Relaxed structures: Sc4InN5

In Sc4InN5, every Sc atom was replaced by Al, Ga or Y. Each began in the structure of Sc4InN5, and the atoms and the lattice relaxed within its symmetry.

Y4InN5 (Immm), held on the lattice of Sc4InN5, relaxed in PBEsol (VASP):
{"group": "Immm", "cell": {"a": 3.198, "b": 4.511, "c": 15.913}, "sites": [["In", "2a", 0, 0, 0], ["N", "2d", 0, 0.5, 0], ["N", "4j", 0, 0.5, 0.1997], ["N", "4j", 0, 0.5, 0.401], ["Y", "4i", 0, 0, 0.1982], ["Y", "4i", 0, 0, 0.4021]]}
